Relaxed structures from a DFT study of Si on Hf's site in HfO2 (P21/c)

They can include metastable forms and reference structures, such as a clean host or a free molecule. Learned potentials proposed many of the starting structures, and made any amorphous part.

A periodic cell (Hf23O48Si), relaxed in r2SCAN:
72
Lattice="5.9776 -5.1817 -5.2301 5.9776 5.1817 -5.2301 3.3847 0 10.4407" pbc="T T T"
O 8.508 0.876 -7.073
Hf 10.185 -0.318 -6.741
Hf 7.339 2.317 -6.356
O 8.951 -1.758 -5.96
O 10.839 1.234 -5.446
O 11.259 -1.318 -5.055
O 6.177 -1.199 -5.117
O 6.212 4.35 -4.809
O 7.858 -3.661 -4.412
O 8.039 1.681 -4.444
Hf 9.686 -2.449 -4.116
Hf 9.706 2.819 -4.149
Hf 4.704 2.872 -4.094
Hf 6.847 0.204 -3.71
Hf 11.957 0.181 -3.725
O 8.525 -0.953 -3.398
O 5.52 -4.042 -2.968
O 10.373 1.304 -2.791
O 5.294 1.268 -2.746
O 5.748 -1.428 -2.503
O 10.868 -1.374 -2.489
O 5.728 3.74 -2.384
O 7.595 -4.396 -1.933
O 12.676 0.875 -1.865
O 7.602 0.835 -1.817
O 2.504 0.859 -1.832
Hf 4.2 -0.258 -1.545
Hf 9.317 -0.252 -1.537
Hf 14.436 -0.148 -1.503
Hf 6.439 -2.873 -1.152
Hf 6.422 2.314 -1.064
O 8.138 -1.772 -0.826
O 3.011 -1.724 -0.779
O 8.122 3.445 -0.775
O 4.836 1.213 -0.116
O 9.966 1.229 -0.145
O 5.338 -1.303 0.116
O 10.447 -1.284 0.111
O 7.194 -3.556 0.719
O 7.173 1.668 0.81
O 12.297 1.655 0.763
Hf 8.876 -2.412 1.06
Hf 8.862 2.802 1.118
Hf 5.979 0.186 1.512
Hf 11.099 0.183 1.499
Si 1.075 0.223 1.66
O 2.462 -0.867 1.814
O 7.674 -0.941 1.82
O 7.682 4.273 1.839
O 12.769 -0.954 1.863
O 9.578 -3.9 2.387
O 4.405 1.285 2.478
O 9.556 1.291 2.465
O 4.829 -1.357 2.725
O 9.99 -1.364 2.719
O 9.993 3.822 2.814
O 6.751 0.894 3.376
Hf 3.343 -0.25 3.722
Hf 8.436 -0.226 3.696
Hf 10.635 -2.863 4.084
Hf 5.547 -2.829 4.139
Hf 5.613 2.372 4.147
O 7.177 -1.635 4.446
O 7.348 3.5 4.476
O 8.912 -3.659 4.799
O 4.034 1.238 5.053
O 9.127 1.348 5.076
O 4.45 -1.289 5.378
O 6.356 1.704 6.009
Hf 8.06 -2.449 6.253
Hf 5.186 0.202 6.719
O 6.835 -0.95 7.049

A periodic cell (Hf47O96Si), relaxed in r2SCAN:
144
Lattice="-4.249 10.3634 -5.2171 -4.249 -10.3634 -5.2171 -6.8419 0 10.4537" pbc="T T T"
Si -7.393 0.255 -8.777
O -8.923 1.177 -8.178
O -8.725 -1.412 -7.596
O -6.858 0.816 -7.135
O -6.842 -4.276 -7.041
Hf -10.234 -0.257 -6.739
Hf -8.003 2.347 -6.358
Hf -8.03 -2.828 -6.267
O -6.322 -1.707 -5.981
O -6.309 3.445 -6.033
O -4.678 -8.822 -5.618
O -9.577 1.276 -5.423
O -4.496 -3.903 -5.326
O -4.497 1.263 -5.344
O -4.459 6.533 -5.34
O -9.135 -1.256 -5.042
O -3.978 9.559 -4.798
O -7.266 1.681 -4.465
O -7.277 -3.474 -4.377
O -7.246 6.928 -4.384
Hf -5.532 -7.596 -4.173
Hf -10.688 -2.386 -4.104
Hf -5.566 -2.38 -4.104
Hf -5.58 2.808 -4.129
Hf -5.502 8.08 -4.068
Hf -8.445 -4.984 -3.672
Hf -3.364 -4.96 -3.685
Hf -8.453 0.215 -3.692
Hf -3.35 0.221 -3.685
Hf -8.453 5.424 -3.691
Hf -3.357 5.413 -3.685
O -6.749 -6.076 -3.383
O -11.872 -0.904 -3.373
O -6.748 -0.88 -3.384
O -6.765 4.295 -3.407
O -10.031 -3.857 -2.7
O -4.903 -3.858 -2.704
O -10.024 1.329 -2.75
O -4.939 1.334 -2.731
O -4.923 6.489 -2.724
O -4.458 -6.573 -2.488
O -9.551 -1.339 -2.458
O -4.423 -1.336 -2.465
O -9.563 3.849 -2.474
O -4.445 3.848 -2.492
O -7.718 -4.31 -1.779
O -2.592 -4.298 -1.787
O -12.822 0.889 -1.818
O -7.721 0.879 -1.803
O -2.638 0.889 -1.822
O -7.721 6.058 -1.794
Hf -5.999 -5.404 -1.518
Hf -11.12 -0.213 -1.512
Hf -6.002 -0.217 -1.508
Hf -6.007 4.968 -1.517
Hf -8.897 -2.81 -1.059
Hf -8.906 2.372 -1.079
Hf -3.791 2.393 -1.075
Hf -8.906 7.547 -1.066
Hf -3.729 -2.784 -1.036
O -7.194 -6.875 -0.772
O -12.295 -1.701 -0.766
O -7.184 -1.713 -0.775
O -7.202 3.469 -0.791
O -2.146 3.562 -0.77
O -7.198 8.661 -0.765
O -1.974 -1.681 -0.744
O -10.483 -3.913 -0.091
O -5.319 -3.908 -0.106
O -10.487 1.257 -0.108
O -5.359 1.265 -0.112
O -10.473 6.422 -0.104
O -5.353 6.433 -0.098
O -9.988 -6.432 0.129
O -4.857 -6.433 0.12
O -4.861 -1.248 0.138
O -10.024 3.893 0.148
O -4.891 3.926 0.131
O -9.996 -1.255 0.152
O -8.129 -8.674 0.785
O -13.267 -3.451 0.817
O -8.149 -3.473 0.827
O -13.427 1.543 0.838
O -8.163 1.712 0.809
O -3.028 1.704 0.79
O -8.161 6.883 0.816
Hf -6.429 -7.543 1.079
Hf -6.433 -2.376 1.104
Hf -11.592 -2.341 1.116
Hf -11.613 2.771 1.116
Hf -6.446 2.807 1.093
Hf -9.342 -4.962 1.545
Hf -9.334 0.221 1.532
Hf -4.213 0.231 1.534
Hf -9.346 5.376 1.519
O -7.638 -6.087 1.847
O -7.63 -0.883 1.83
O -12.85 -0.83 1.836
O -7.625 4.303 1.824
O -2.532 -0.895 1.853
O -12.762 4.27 1.858
O -5.794 -3.854 2.508
O -10.898 -3.834 2.508
O -10.918 1.321 2.5
O -5.783 1.329 2.493
O -10.894 6.502 2.499
O -10.44 -6.518 2.736
O -10.476 -1.329 2.744
O -10.437 3.835 2.739
O -5.306 3.842 2.739
O -5.314 -1.332 2.757
O -10.431 9.031 2.835
O -8.601 -4.322 3.442
O -8.601 0.871 3.423
O -3.423 0.918 3.382
O -8.583 6.056 3.415
Hf -11.994 -5.391 3.722
Hf -6.894 -5.425 3.725
Hf -11.977 -0.231 3.738
Hf -6.88 -0.221 3.712
Hf -11.979 4.981 3.722
Hf -6.854 4.962 3.708
Hf -9.805 -8.015 4.114
Hf -9.768 2.375 4.143
Hf -4.636 2.366 4.133
Hf -9.712 7.532 4.127
Hf -9.773 -2.813 4.159
O -8.062 -1.716 4.446
O -8.056 3.471 4.423
O -8.095 -6.921 4.496
O -6.204 1.257 5.081
O -10.865 3.961 5.35
O -10.85 -6.383 5.355
O -10.84 -1.258 5.371
O -5.754 -1.272 5.38
O -9.019 -3.474 6.048
O -9.027 1.725 6.027
Hf -7.308 2.813 6.306
Hf -7.322 -2.361 6.352
Hf -5.064 0.214 6.741
O -8.491 4.306 7.045
O -8.477 -0.86 7.066
O -6.615 1.316 7.64
Hf -7.726 -0.123 8.979

A periodic cell (Hf23O48Si), relaxed in r2SCAN:
72
Lattice="5.9776 -5.1817 -5.2301 5.9776 5.1817 -5.2301 3.3847 0 10.4407" pbc="T T T"
O 8.517 0.908 -7.06
Hf 10.176 -0.299 -6.757
Hf 7.259 2.419 -6.316
O 8.98 -1.733 -5.971
O 10.835 1.287 -5.431
O 6.168 3.892 -5.206
O 6.217 -1.254 -5.113
O 11.305 -1.256 -5.075
O 7.949 -3.516 -4.356
O 8.024 1.732 -4.41
Hf 9.687 2.84 -4.161
Hf 9.774 -2.366 -4.12
Hf 6.857 0.207 -3.716
Hf 11.983 0.224 -3.711
O 8.559 -0.908 -3.397
Si 7.285 -4.626 -3.321
O 5.691 -4.029 -2.945
O 5.308 1.264 -2.752
O 10.389 1.34 -2.785
O 5.761 -1.418 -2.498
O 10.88 -1.336 -2.5
O 5.693 3.731 -2.419
O 7.76 -4.199 -1.769
O 2.512 0.873 -1.81
O 7.616 0.866 -1.821
O 12.7 0.871 -1.846
Hf 4.211 -0.222 -1.556
Hf 9.332 -0.209 -1.531
Hf 14.467 -0.213 -1.528
Hf 6.433 2.353 -1.1
Hf 6.435 -2.754 -1.045
O 3.017 -1.693 -0.773
O 8.134 -1.675 -0.771
O 8.153 3.483 -0.81
O 4.857 1.261 -0.122
O 9.991 1.27 -0.139
O 5.343 -1.251 0.117
O 10.454 -1.25 0.12
O 7.185 -3.465 0.794
O 7.187 1.715 0.802
O 12.324 1.686 0.764
Hf 8.91 -2.366 1.092
Hf 8.897 2.819 1.08
Hf 6.01 0.234 1.515
Hf 11.13 0.228 1.527
O 7.696 -0.891 1.822
O 12.803 -0.896 1.825
O 2.403 -0.731 1.839
O 7.709 4.302 1.801
O 9.593 -3.859 2.42
O 4.428 1.324 2.483
O 9.543 1.334 2.482
O 4.832 -1.336 2.693
O 10.017 -1.339 2.73
O 10.047 3.848 2.673
O 6.738 0.881 3.399
Hf 8.454 -0.21 3.7
Hf 3.434 -0.231 3.77
Hf 5.58 -2.826 4.119
Hf 10.635 -2.843 4.095
Hf 5.597 2.395 4.153
O 7.245 -1.677 4.427
O 7.233 3.523 4.434
O 8.996 -3.784 4.881
O 9.119 1.244 5.09
O 4.029 1.258 5.101
O 4.511 -1.261 5.327
O 6.358 1.717 6.01
Hf 8.087 -2.444 6.24
Hf 8.094 2.86 6.299
Hf 5.197 0.215 6.73
O 6.873 -0.919 7.026

A periodic cell (Hf23O48Si), relaxed in r2SCAN:
72
Lattice="5.9776 -5.1817 -5.2301 5.9776 5.1817 -5.2301 3.3847 0 10.4407" pbc="T T T"
O 8.503 0.899 -7.05
Hf 10.164 -0.267 -6.754
Hf 7.225 -2.878 -6.319
Hf 7.271 2.417 -6.323
O 8.956 -1.766 -5.981
O 10.83 1.264 -5.437
O 11.271 -1.291 -5.131
O 6.194 -1.231 -5.114
O 6.198 4.016 -5.148
O 8.016 1.727 -4.429
O 7.837 -3.667 -4.322
Hf 9.688 2.844 -4.15
Hf 9.674 -2.436 -4.132
Hf 6.838 0.23 -3.713
Hf 11.956 0.207 -3.743
O 8.523 -0.918 -3.422
O 5.553 -3.97 -2.917
O 10.365 1.324 -2.797
O 5.304 1.402 -2.737
O 5.755 -1.361 -2.496
O 10.851 -1.36 -2.534
O 5.935 3.967 -2.528
O 12.668 0.861 -1.873
O 7.638 -4.344 -1.786
O 2.493 0.869 -1.825
O 7.595 0.86 -1.823
Hf 9.318 -0.218 -1.552
Hf 14.447 -0.186 -1.556
Hf 4.197 -0.218 -1.543
Hf 6.429 -2.79 -1.1
Hf 6.444 2.391 -1.104
O 3.019 -1.698 -0.791
O 8.147 -1.731 -0.822
O 8.169 3.453 -0.813
O 4.846 1.25 -0.129
O 9.977 1.255 -0.147
O 5.335 -1.269 0.109
O 10.454 -1.252 0.105
O 7.168 -3.474 0.77
O 7.176 1.712 0.768
O 12.298 1.687 0.769
Hf 8.893 -2.381 1.071
Hf 8.893 2.814 1.075
Hf 6 0.225 1.492
Hf 11.114 0.213 1.517
O 7.7 -0.887 1.794
O 12.824 -0.912 1.846
O 2.462 -0.821 1.841
O 7.687 4.294 1.779
Si 1.086 0.253 1.929
O 9.576 -3.875 2.403
O 4.407 1.3 2.472
O 9.554 1.322 2.47
O 10.005 -1.357 2.727
O 4.857 -1.346 2.699
O 10.023 3.84 2.687
O 6.744 0.898 3.364
Hf 3.41 -0.233 3.736
Hf 8.447 -0.217 3.686
Hf 5.567 -2.826 4.114
Hf 5.588 2.387 4.125
O 7.216 -1.659 4.416
O 7.26 3.512 4.412
O 8.916 -3.751 4.851
O 4.02 1.263 5.073
O 9.106 1.286 5.074
O 4.492 -1.257 5.329
O 6.356 1.724 5.983
Hf 8.069 -2.431 6.247
Hf 8.096 2.891 6.256
Hf 5.192 0.225 6.711
O 6.869 -0.896 7.022

A periodic cell (Hf47O96Si, charge +2), relaxed in r2SCAN:
144
Lattice="-4.249 10.3634 -5.2171 -4.249 -10.3634 -5.2171 -6.8419 0 10.4537" pbc="T T T"
Si -7.834 0.578 -9.296
O -8.92 1.27 -8.159
O -6.79 -0.135 -8.045
O -8.927 -1.527 -7.555
O -6.862 -4.313 -7.011
O -6.837 0.768 -6.862
Hf -10.288 -0.272 -6.722
Hf -8.04 -2.823 -6.272
Hf -8.074 2.437 -6.307
O -6.288 -1.745 -6.013
O -6.331 3.458 -6.033
O -4.514 -9.005 -5.41
O -9.6 1.278 -5.421
O -4.492 -3.908 -5.336
O -4.485 1.266 -5.304
O -4.436 6.528 -5.326
O -9.15 -1.248 -5.032
O -3.983 9.459 -4.856
O -7.281 1.697 -4.47
O -7.301 -3.445 -4.365
O -7.276 6.916 -4.386
Hf -5.62 -7.493 -4.168
Hf -10.703 -2.375 -4.095
Hf -5.579 -2.389 -4.114
Hf -5.592 2.823 -4.124
Hf -5.573 8.02 -4.047
Hf -8.492 -4.957 -3.691
Hf -3.369 -4.965 -3.691
Hf -8.448 0.21 -3.699
Hf -3.345 0.232 -3.67
Hf -8.467 5.414 -3.677
Hf -3.361 5.41 -3.68
O -6.769 -6.022 -3.413
O -6.734 -0.867 -3.405
O -6.782 4.286 -3.396
O -11.931 -0.953 -3.307
O -10.045 -3.85 -2.701
O -4.914 -3.849 -2.714
O -10.029 1.317 -2.749
O -4.931 1.337 -2.718
O -4.936 6.425 -2.74
O -4.491 -6.527 -2.496
O -9.564 -1.332 -2.467
O -4.419 -1.33 -2.477
O -9.549 3.843 -2.479
O -4.439 3.836 -2.5
O -7.731 -4.306 -1.797
O -2.599 -4.292 -1.803
O -12.815 0.923 -1.835
O -7.718 0.881 -1.809
O -2.61 0.895 -1.812
O -7.719 6.081 -1.803
Hf -6.025 -5.374 -1.512
Hf -11.122 -0.206 -1.509
Hf -5.997 -0.208 -1.517
Hf -6.009 4.974 -1.522
Hf -8.858 -2.784 -1.092
Hf -3.759 -2.791 -1.052
Hf -8.895 2.373 -1.086
Hf -3.811 2.388 -1.087
Hf -8.918 7.552 -1.058
O -7.202 -6.871 -0.78
O -7.168 -1.716 -0.793
O -1.997 -1.712 -0.758
O -7.208 3.477 -0.78
O -2.087 3.486 -0.811
O -7.253 8.702 -0.723
O -12.355 -1.576 -0.596
O -10.475 -3.91 -0.103
O -5.338 -3.922 -0.099
O -10.49 1.258 -0.103
O -5.364 1.271 -0.111
O -10.474 6.428 -0.096
O -5.363 6.446 -0.103
O -9.992 -6.424 0.107
O -4.864 -6.45 0.114
O -9.945 -1.268 0.117
O -4.875 -1.252 0.133
O -4.885 3.93 0.112
O -10.017 3.911 0.152
O -8.134 -8.701 0.77
O -8.155 -3.478 0.811
O -13.414 1.652 0.774
O -8.171 1.707 0.809
O -3.037 1.729 0.793
O -8.157 6.867 0.807
O -13.268 -3.35 0.916
Hf -11.428 -2.528 1.023
Hf -6.439 -7.577 1.075
Hf -6.443 -2.37 1.111
Hf -11.596 2.791 1.111
Hf -6.452 2.81 1.089
Hf -9.281 -5.008 1.541
Hf -9.343 0.231 1.517
Hf -4.233 0.237 1.527
Hf -9.349 5.398 1.535
O -7.666 -0.896 1.832
O -2.554 -0.863 1.818
O -12.767 4.27 1.848
O -7.643 4.299 1.844
O -7.623 -6.118 1.852
O -10.849 -3.896 2.511
O -5.798 -3.855 2.511
O -10.972 1.306 2.511
O -5.818 1.33 2.499
O -10.902 6.502 2.505
O -10.669 -1.355 2.642
O -10.42 -6.516 2.711
O -10.439 3.834 2.735
O -5.313 3.845 2.718
O -5.338 -1.328 2.754
O -10.438 9.026 2.834
O -8.566 -4.334 3.433
O -8.654 0.85 3.424
O -3.453 0.924 3.367
O -8.571 6.122 3.455
Hf -11.992 -5.385 3.701
Hf -6.851 -5.418 3.724
Hf -6.901 -0.219 3.712
Hf -6.867 4.947 3.684
Hf -11.983 4.988 3.71
Hf -11.904 -0.225 3.847
Hf -9.757 -7.951 4.064
Hf -9.772 2.391 4.149
Hf -4.651 2.364 4.124
Hf -9.752 -2.854 4.155
Hf -9.724 7.576 4.18
O -8.089 -1.717 4.433
O -8.068 3.471 4.415
O -8.065 -6.906 4.466
O -6.224 1.263 5.095
O -10.858 -6.407 5.334
O -10.811 -1.249 5.348
O -10.885 3.967 5.346
O -5.78 -1.265 5.381
O -9.018 -3.493 6.017
O -9.026 1.734 6.034
Hf -7.318 -2.378 6.336
Hf -7.312 2.816 6.297
Hf -5.087 0.216 6.754
O -8.475 4.333 7.023
O -8.486 -0.88 7.062
O -6.651 1.334 7.689
Hf -7.76 -0.192 8.929

A periodic cell (Hf23O48Si, charge +2), relaxed in r2SCAN:
72
Lattice="5.9776 -5.1817 -5.2301 5.9776 5.1817 -5.2301 3.3847 0 10.4407" pbc="T T T"
O 8.577 0.855 -7.108
Hf 10.286 -0.289 -6.813
Hf 7.404 2.239 -6.407
Hf 7.349 -2.795 -6.334
O 9.027 -1.743 -6.023
O 10.831 1.268 -5.425
O 6.188 -1.287 -5.105
O 11.327 -1.266 -5.138
O 6.243 5.07 -4.864
O 8.011 1.738 -4.447
O 7.937 -3.444 -4.336
Hf 9.779 -2.381 -4.127
Hf 9.671 2.865 -4.137
Hf 11.917 0.244 -3.781
Hf 6.866 0.192 -3.705
Si 7.197 -4.678 -3.434
O 8.59 -0.878 -3.436
O 5.588 -3.926 -2.857
O 10.379 1.352 -2.792
O 5.27 1.24 -2.739
O 5.748 -1.362 -2.479
O 10.918 -1.343 -2.521
O 5.765 3.719 -2.522
O 12.67 0.861 -1.883
O 7.679 -4.273 -1.837
O 2.499 0.875 -1.802
O 7.61 0.853 -1.842
Hf 14.339 -0.232 -1.71
Hf 9.331 -0.223 -1.558
Hf 4.208 -0.218 -1.507
Hf 6.43 -2.772 -1.078
Hf 6.444 2.343 -1.108
O 2.994 -1.708 -0.786
O 8.151 -1.704 -0.799
O 8.171 3.429 -0.832
O 9.988 1.238 -0.155
O 4.853 1.254 -0.106
O 5.321 -1.266 0.135
O 10.49 -1.289 0.083
O 7.193 -3.49 0.763
O 7.186 1.682 0.796
O 12.313 1.67 0.765
Hf 8.894 -2.385 1.07
Hf 8.891 2.749 1.064
Hf 6.002 0.208 1.528
Hf 11.13 0.166 1.469
O 7.685 4.287 1.73
O 7.701 -0.913 1.833
O 12.813 -0.938 1.81
O 2.431 -0.732 1.79
O 9.538 -3.869 2.471
O 4.444 1.336 2.507
O 9.585 1.265 2.452
O 10.047 -1.361 2.718
O 4.83 -1.325 2.727
O 9.993 3.795 2.801
O 6.754 0.854 3.429
Hf 8.462 -0.24 3.686
Hf 3.381 -0.231 3.754
Hf 5.559 -2.818 4.122
Hf 5.588 2.367 4.129
O 7.311 -1.779 4.423
O 7.436 3.428 4.468
O 9.038 -4.018 5.009
O 4.035 1.239 5.104
O 9.157 1.32 5.08
O 4.491 -1.286 5.372
O 6.304 1.693 6.051
Hf 8.011 -2.385 6.338
Hf 7.965 2.727 6.369
Hf 5.125 0.183 6.774
O 6.817 -0.931 7.057

A periodic cell (Hf23O48Si, charge +1, atomic moments summing to 0.9 μB), relaxed in r2SCAN:
72
Lattice="5.9776 -5.1817 -5.2301 5.9776 5.1817 -5.2301 3.3847 0 10.4407" pbc="T T T"
O 8.543 0.909 -7.086
Hf 10.22 -0.265 -6.761
Hf 7.296 -2.822 -6.36
Hf 7.371 2.349 -6.368
O 8.977 -1.729 -5.969
O 10.853 1.272 -5.453
O 11.281 -1.286 -5.097
O 6.188 -1.177 -5.113
O 6.199 4.406 -4.86
O 8.057 1.716 -4.456
O 7.8 -3.689 -4.41
Hf 9.723 2.852 -4.152
Hf 9.717 -2.413 -4.125
Hf 6.864 0.242 -3.714
Hf 11.973 0.215 -3.746
O 8.53 -0.938 -3.411
O 5.497 -4.005 -2.971
O 10.395 1.326 -2.802
O 5.313 1.349 -2.746
O 5.754 -1.377 -2.496
O 10.883 -1.351 -2.518
O 5.871 3.874 -2.462
O 7.581 -4.377 -1.918
O 12.7 0.901 -1.883
O 2.522 0.906 -1.842
O 7.623 0.87 -1.832
Hf 9.332 -0.226 -1.553
Hf 14.432 -0.165 -1.55
Hf 4.219 -0.21 -1.534
Hf 6.462 -2.832 -1.15
Hf 6.454 2.365 -1.084
O 3.028 -1.678 -0.784
O 8.157 -1.735 -0.827
O 8.152 3.472 -0.782
O 9.986 1.255 -0.16
O 4.852 1.257 -0.122
O 5.353 -1.266 0.116
O 10.472 -1.257 0.098
O 7.212 -3.519 0.716
O 7.192 1.694 0.787
O 12.313 1.686 0.755
Hf 8.891 -2.375 1.056
Hf 8.89 2.817 1.096
Hf 6 0.215 1.504
Hf 11.127 0.208 1.487
Si 1.013 0.161 1.734
O 7.697 -0.909 1.819
O 2.454 -0.849 1.82
O 7.695 4.289 1.817
O 12.804 -0.936 1.865
O 9.577 -3.862 2.412
O 4.413 1.31 2.471
O 9.584 1.31 2.453
O 4.842 -1.329 2.72
O 10.024 -1.335 2.716
O 10.011 3.845 2.792
O 6.766 0.903 3.38
Hf 3.355 -0.214 3.712
Hf 8.476 -0.189 3.681
Hf 5.549 -2.815 4.123
Hf 5.609 2.389 4.136
O 7.239 -1.656 4.431
O 7.345 3.512 4.452
O 8.901 -3.64 4.815
O 4.036 1.267 5.061
O 9.15 1.383 5.059
O 4.483 -1.26 5.364
O 6.369 1.729 5.997
Hf 8.053 -2.386 6.294
Hf 8.099 2.894 6.314
Hf 5.186 0.236 6.716
O 6.844 -0.9 7.046

A periodic cell (Hf23O48Si, charge +4), relaxed in HSE06:
72
Lattice="5.9776 -5.1817 -5.2301 5.9776 5.1817 -5.2301 3.3847 0 10.4407" pbc="T T T"
O 8.631 0.986 -7.068
Hf 10.231 -0.243 -6.747
Hf 7.3 -2.747 -6.384
Hf 7.386 2.415 -6.341
O 8.992 -1.701 -5.996
O 10.896 1.283 -5.4
O 11.29 -1.346 -5.171
O 6.198 -1.186 -5.166
O 6.167 4.27 -5.007
O 7.927 -3.682 -4.397
O 8.056 1.793 -4.391
Hf 9.865 2.638 -4.234
Si 6.6 -4.665 -4.121
Hf 9.704 -2.461 -4.143
Hf 11.983 0.045 -3.754
Hf 6.888 0.242 -3.718
O 8.558 -0.929 -3.446
O 5.601 -3.905 -2.921
O 7.358 4.691 -2.885
O 10.449 1.226 -2.792
O 5.329 1.437 -2.71
O 10.917 -1.407 -2.578
O 5.732 -1.287 -2.565
O 6.215 3.912 -2.455
O 12.782 0.962 -1.996
O 2.527 0.961 -1.852
O 7.619 0.772 -1.811
Hf 9.363 -0.237 -1.576
Hf 14.436 -0.171 -1.602
Hf 4.18 -0.152 -1.536
Hf 6.42 -2.638 -1.191
Hf 6.523 2.276 -1.03
O 8.219 -1.817 -0.873
O 8.241 3.334 -0.827
O 7.441 -4.422 -0.636
O 3.006 -1.557 -0.619
O 10.045 1.238 -0.158
O 4.866 1.201 -0.061
O 5.446 -1.332 0.067
O 10.522 -1.252 0.078
O 7.36 -3.673 0.598
O 12.37 1.668 0.68
O 7.226 1.625 0.809
Hf 9.022 -2.319 1.06
Hf 8.946 2.743 1.084
Hf 5.975 0.174 1.528
Hf 11.209 0.226 1.485
O 7.663 -1.01 1.811
O 7.737 4.244 1.773
O 12.967 -0.896 1.874
O 9.572 -3.807 2.458
O 4.308 1.246 2.534
O 9.653 1.302 2.462
O 4.61 -1.359 2.61
O 10.079 -1.292 2.668
O 10.041 3.86 2.746
O 6.744 0.867 3.344
Hf 8.482 -0.185 3.645
Hf 3.329 -0.209 3.864
Hf 5.578 -2.824 4.079
Hf 5.611 2.354 4.109
O 7.232 -1.631 4.415
O 7.319 3.491 4.385
O 9.108 -3.81 5.037
O 9.187 1.362 5.048
O 4.059 1.262 5.13
O 4.497 -1.235 5.31
O 6.387 1.708 5.971
Hf 8.003 -2.295 6.23
Hf 8.074 2.814 6.218
Hf 5.166 0.239 6.745
O 6.792 -0.923 7.095

A periodic cell (Hf23O48Si, charge +3, net moment 1 μB), relaxed in HSE06:
72
Lattice="5.9776 -5.1817 -5.2301 5.9776 5.1817 -5.2301 3.3847 0 10.4407" pbc="T T T"
O 8.601 1.01 -7.099
Hf 10.231 -0.304 -6.77
Hf 7.373 2.409 -6.337
O 8.981 -1.708 -5.982
O 10.883 1.281 -5.397
O 6.201 -1.201 -5.168
O 11.284 -1.335 -5.096
O 6.225 4.252 -4.94
O 7.941 -3.615 -4.422
O 8.062 1.78 -4.388
Hf 9.858 2.658 -4.23
Si 6.684 -4.698 -4.092
Hf 9.734 -2.44 -4.131
Hf 4.701 2.842 -4.1
Hf 11.975 0.06 -3.735
Hf 6.888 0.224 -3.735
O 8.571 -0.934 -3.428
O 5.688 -3.976 -2.905
O 10.446 1.243 -2.786
O 5.315 1.256 -2.764
O 5.735 -1.368 -2.576
O 10.926 -1.383 -2.529
O 5.685 3.7 -2.409
O 12.794 0.969 -1.979
O 7.608 0.789 -1.824
O 2.531 0.938 -1.844
Hf 4.194 -0.187 -1.553
Hf 9.343 -0.228 -1.567
Hf 14.444 -0.182 -1.574
Hf 6.415 -2.676 -1.178
Hf 6.45 2.311 -1.107
O 8.204 -1.82 -0.868
O 8.194 3.38 -0.9
O 7.447 -4.444 -0.611
O 3.006 -1.58 -0.63
O 10.021 1.263 -0.169
O 4.852 1.206 -0.094
O 5.444 -1.322 0.06
O 10.496 -1.231 0.083
O 7.36 -3.668 0.621
O 12.373 1.667 0.666
O 7.198 1.665 0.788
Hf 8.904 2.762 1.049
Hf 9.021 -2.311 1.065
Hf 5.991 0.202 1.51
Hf 11.172 0.26 1.489
O 7.667 -0.985 1.8
O 12.814 -0.892 1.838
O 7.73 4.253 1.793
O 1.949 -0.273 2.121
O 9.577 -3.8 2.455
O 4.351 1.272 2.522
O 9.592 1.332 2.451
O 4.682 -1.359 2.621
O 10.055 -1.281 2.682
O 10.036 3.869 2.761
O 6.75 0.882 3.349
Hf 8.481 -0.167 3.658
Hf 3.369 -0.19 3.83
Hf 10.688 -2.755 4.049
Hf 5.579 -2.818 4.077
Hf 5.65 2.379 4.145
O 7.239 -1.629 4.418
O 7.349 3.506 4.439
O 9.132 -3.837 5.046
O 4.071 1.277 5.124
O 9.184 1.359 5.057
O 4.487 -1.24 5.314
O 6.385 1.71 6.005
Hf 8.015 -2.325 6.222
Hf 5.17 0.235 6.748
O 6.786 -0.957 7.085

A periodic cell (Hf23O48Si, charge +2), relaxed in HSE06:
72
Lattice="5.9776 -5.1817 -5.2301 5.9776 5.1817 -5.2301 3.3847 0 10.4407" pbc="T T T"
O 8.551 0.91 -7.076
Hf 10.217 -0.298 -6.765
Hf 7.329 -2.773 -6.318
Hf 7.346 2.332 -6.335
O 9.021 -1.706 -5.975
O 10.897 1.257 -5.398
O 6.187 -1.253 -5.125
O 11.356 -1.257 -5.061
O 6.316 3.879 -5.004
O 8.082 1.732 -4.403
O 7.974 -3.312 -4.33
Hf 9.863 2.64 -4.265
Hf 9.822 -2.343 -4.092
O 7.279 4.482 -4.137
Hf 4.655 2.76 -4.029
Si 6.859 -4.328 -3.686
Hf 6.893 0.193 -3.696
Hf 12.063 0.176 -3.697
O 8.645 -0.841 -3.404
O 5.463 -3.866 -2.844
O 10.506 1.311 -2.754
O 5.322 1.22 -2.725
O 5.8 -1.373 -2.511
O 10.963 -1.338 -2.47
O 5.613 3.66 -2.381
O 7.653 -4.355 -2.128
O 2.534 0.895 -1.769
O 7.646 0.863 -1.806
O 12.795 0.915 -1.823
Hf 4.245 -0.22 -1.509
Hf 9.363 -0.21 -1.528
Hf 14.474 -0.181 -1.504
Hf 6.509 -2.789 -1.113
Hf 6.457 2.346 -1.074
O 8.211 -1.755 -0.827
O 8.142 3.522 -0.828
O 3.064 -1.711 -0.745
O 4.865 1.239 -0.075
O 9.991 1.276 -0.139
O 5.435 -1.299 0.094
O 10.483 -1.255 0.12
O 7.281 -3.57 0.685
O 12.31 1.704 0.736
O 7.199 1.711 0.828
Hf 8.919 -2.363 1.099
Hf 8.915 2.799 1.087
Hf 5.997 0.226 1.527
Hf 11.14 0.213 1.511
O 7.667 -0.932 1.828
O 12.812 -0.893 1.809
O 7.773 4.295 1.854
O 9.562 -3.83 2.533
O 4.42 1.34 2.534
O 9.566 1.326 2.481
O 4.559 -1.294 2.603
O 10.036 -1.316 2.723
O 10.057 3.847 2.773
O 6.731 0.853 3.415
Hf 8.475 -0.2 3.692
Hf 3.359 -0.116 3.817
Hf 5.553 -2.805 4.128
Hf 5.646 2.397 4.176
O 7.252 -1.69 4.416
O 7.418 3.447 4.476
O 9.167 1.264 5.103
O 9.253 -3.976 5.212
O 4.039 1.267 5.153
O 4.506 -1.242 5.343
O 6.332 1.707 6.057
Hf 7.991 -2.327 6.275
Hf 5.154 0.215 6.805
O 6.835 -0.904 7.078
